Monoclinic V2Mo2C3 from first principles

The starting structure is a calculated one from the Alexandria database (agm002202081).

The geometry is from r2SCAN (VASP, 520 eV cutoff) under symmetry constraints. Values from PBEsol (Quantum ESPRESSO) and the machine-learned potential PET-MAD-S 1.6 follow a separate relaxation.

Computing times, on virtual CPUs of a shared Intel Xeon server
Method | k-points | One run
r2SCAN (VASP) | 13×13×7 | not given
r2SCAN (GPAW) | 13×13×7 | 7.5 min on 8 CPUs
PBEsol (Quantum ESPRESSO) | 13×13×7 | not given
mBEEF (VASP) | 13×13×7 | not given
PET-MAD-S 1.6 | n/a | under 1 s on 1 CPU
One run is the wall time to compute the 7-atom cell from scratch, at fixed geometry with those k-points, plus any analysis of its bands, orbitals and charges, which differs between methods.

The formation energy's elemental references include diamond-cubic C. The density of states is a broadened average over interpolated bands, and can be 20% or more from the value at the Fermi level itself.

The crystal is monoclinic, C2/m (No. 12), with a = 9.765 Å, b = 2.976 Å, c = 5.179 Å, β = 99.1°. Its sites are C 2a (0, 0, 0), 4i (0.750, 0, 0.241); V 4i (0.372, 0, 0.111); Mo 4i (0.128, 0, 0.369).

Property | Method and value
Formation energy (eV/atom) | r2SCAN gives −0.400, PBEsol gives −0.394, PET-MAD-S 1.6 gives −0.404
Volume per atom (Å³) | r2SCAN gives 10.61, PBEsol gives 10.36, PET-MAD-S 1.6 gives 10.64
Bulk modulus (GPa) | PET-MAD-S 1.6 gives 238
Density of states at E_F (states/eV per atom) | r2SCAN gives 0.50, PBEsol gives 0.50

It has no band gap in r2SCAN, and the states at the Fermi level are mainly V d and Mo d.

At 0 K, PET-MAD-S 1.6 finds no imaginary vibration in a supercell of 56 atoms.